Relaxed structures: IrAl

The amount of Pb in IrAl was varied, by putting it in place of one Al atom in cells of 64, 32 and 16 atoms. In each cell the atoms and the lattice relaxed.

IrAl (Pm-3m), relaxed in TM (VASP):
{"group": "Pm-3m", "cell": {"a": 2.985}, "sites": [["Al", "1b", 0.5, 0.5, 0.5], ["Ir", "1a", 0, 0, 0]]}

Pb substituting for Al in IrAl (Pm-3m), 3.12% Pb, relaxed in r2SCAN (our DFT code):
{"group": "Im-3m", "cell": {"a": 12.027}, "sites": [["Al", "6b", 0, 0, 0.5], ["Al", "8c", 0.25, 0.25, 0.25], ["Al", "12d", 0, 0.25, 0.5], ["Al", "12e", 0, 0, 0.2545], ["Al", "24h", 0, 0.2508, 0.2508], ["Ir", "16f", 0.129, 0.129, 0.129], ["Ir", "48k", 0.1242, 0.3749, 0.3749], ["Pb", "2a", 0, 0, 0]]}

Pb substituting for Al in IrAl (Pm-3m), 3.12% Pb, relaxed in PBEsol (our DFT code):
{"group": "Im-3m", "cell": {"a": 12.011}, "sites": [["Al", "6b", 0, 0, 0.5], ["Al", "8c", 0.25, 0.25, 0.25], ["Al", "12d", 0, 0.25, 0.5], ["Al", "12e", 0, 0, 0.2542], ["Al", "24h", 0, 0.2508, 0.2508], ["Ir", "16f", 0.129, 0.129, 0.129], ["Ir", "48k", 0.1242, 0.375, 0.375], ["Pb", "2a", 0, 0, 0]]}

Pb substituting for Al in IrAl (Pm-3m), 3.12% Pb, relaxed in TM (VASP):
{"group": "Im-3m", "cell": {"a": 11.995}, "sites": [["Al", "6b", 0, 0, 0.5], ["Al", "8c", 0.25, 0.25, 0.25], ["Al", "12d", 0, 0.25, 0.5], ["Al", "12e", 0, 0, 0.254], ["Al", "24h", 0, 0.2509, 0.2509], ["Ir", "16f", 0.129, 0.129, 0.129], ["Ir", "48k", 0.1242, 0.375, 0.375], ["Pb", "2a", 0, 0, 0]]}

Pb substituting for Al in IrAl (Pm-3m), 3.12% Pb, relaxed in HSE06 (our DFT code):
{"group": "Im-3m", "cell": {"a": 11.992}, "sites": [["Al", "6b", 0, 0, 0.5], ["Al", "8c", 0.25, 0.25, 0.25], ["Al", "12d", 0, 0.25, 0.5], ["Al", "12e", 0, 0, 0.2546], ["Al", "24h", 0, 0.2508, 0.2508], ["Ir", "16f", 0.1289, 0.1289, 0.1289], ["Ir", "48k", 0.1242, 0.375, 0.375], ["Pb", "2a", 0, 0, 0]]}

Pb substituting for Al in IrAl (Pm-3m), 6.25% Pb, relaxed in r2SCAN (our DFT code):
{"group": "Fm-3m", "cell": {"a": 12.085}, "sites": [["Al", "4a", 0, 0, 0], ["Al", "8c", 0.25, 0.25, 0.25], ["Al", "24d", 0, 0.25, 0.25], ["Al", "24e", 0, 0, 0.2456], ["Ir", "32f", 0.1245, 0.1245, 0.1245], ["Ir", "32f", 0.1288, 0.1288, 0.3712], ["Pb", "4b", 0, 0, 0.5]]}

Pb substituting for Al in IrAl (Pm-3m), 6.25% Pb, relaxed in PBEsol (our DFT code):
{"group": "Fm-3m", "cell": {"a": 12.068}, "sites": [["Al", "4a", 0, 0, 0], ["Al", "8c", 0.25, 0.25, 0.25], ["Al", "24d", 0, 0.25, 0.25], ["Al", "24e", 0, 0, 0.2459], ["Ir", "32f", 0.1245, 0.1245, 0.1245], ["Ir", "32f", 0.1288, 0.1288, 0.3712], ["Pb", "4b", 0, 0, 0.5]]}

Pb substituting for Al in IrAl (Pm-3m), 6.25% Pb, relaxed in TM (VASP):
{"group": "Fm-3m", "cell": {"a": 12.053}, "sites": [["Al", "4a", 0, 0, 0], ["Al", "8c", 0.25, 0.25, 0.25], ["Al", "24d", 0, 0.25, 0.25], ["Al", "24e", 0, 0, 0.2461], ["Ir", "32f", 0.1245, 0.1245, 0.1245], ["Ir", "32f", 0.1288, 0.1288, 0.3712], ["Pb", "4b", 0, 0, 0.5]]}

Pb substituting for Al in IrAl (Pm-3m), 6.25% Pb, relaxed in HSE06 (our DFT code):
{"group": "Fm-3m", "cell": {"a": 12.045}, "sites": [["Al", "4a", 0, 0, 0], ["Al", "8c", 0.25, 0.25, 0.25], ["Al", "24d", 0, 0.25, 0.25], ["Al", "24e", 0, 0, 0.2456], ["Ir", "32f", 0.1245, 0.1245, 0.1245], ["Ir", "32f", 0.1287, 0.1287, 0.3713], ["Pb", "4b", 0, 0, 0.5]]}

Pb substituting for Al in IrAl (Pm-3m), 12.5% Pb, relaxed in r2SCAN (our DFT code):
{"group": "Pm-3m", "cell": {"a": 6.097}, "sites": [["Al", "1b", 0.5, 0.5, 0.5], ["Al", "3c", 0, 0.5, 0.5], ["Al", "3d", 0, 0, 0.5], ["Ir", "8g", 0.2567, 0.2567, 0.2567], ["Pb", "1a", 0, 0, 0]]}

Pb substituting for Al in IrAl (Pm-3m), 12.5% Pb, relaxed in PBEsol (our DFT code):
{"group": "Pm-3m", "cell": {"a": 6.088}, "sites": [["Al", "1b", 0.5, 0.5, 0.5], ["Al", "3c", 0, 0.5, 0.5], ["Al", "3d", 0, 0, 0.5], ["Ir", "8g", 0.2569, 0.2569, 0.2569], ["Pb", "1a", 0, 0, 0]]}

Pb substituting for Al in IrAl (Pm-3m), 12.5% Pb, relaxed in LDA (GPAW):
{"group": "Pm-3m", "cell": {"a": 6.048}, "sites": [["Al", "1b", 0.5, 0.5, 0.5], ["Al", "3c", 0, 0.5, 0.5], ["Al", "3d", 0, 0, 0.5], ["Ir", "8g", 0.2567, 0.2567, 0.2567], ["Pb", "1a", 0, 0, 0]]}

Pb substituting for Al in IrAl (Pm-3m), 12.5% Pb, relaxed in TM (VASP):
{"group": "Pm-3m", "cell": {"a": 6.081}, "sites": [["Al", "1b", 0.5, 0.5, 0.5], ["Al", "3c", 0, 0.5, 0.5], ["Al", "3d", 0, 0, 0.5], ["Ir", "8g", 0.2569, 0.2569, 0.2569], ["Pb", "1a", 0, 0, 0]]}

Pb substituting for Al in IrAl (Pm-3m), 12.5% Pb, relaxed in SCAN (GPAW):
{"group": "Pm-3m", "cell": {"a": 6.045}, "sites": [["Al", "1b", 0.5, 0.5, 0.5], ["Al", "3c", 0, 0.5, 0.5], ["Al", "3d", 0, 0, 0.5], ["Ir", "8g", 0.2569, 0.2569, 0.2569], ["Pb", "1a", 0, 0, 0]]}

Pb substituting for Al in IrAl (Pm-3m), 12.5% Pb, relaxed in HSE06 (our DFT code):
{"group": "Pm-3m", "cell": {"a": 6.076}, "sites": [["Al", "1b", 0.5, 0.5, 0.5], ["Al", "3c", 0, 0.5, 0.5], ["Al", "3d", 0, 0, 0.5], ["Ir", "8g", 0.2564, 0.2564, 0.2564], ["Pb", "1a", 0, 0, 0]]}
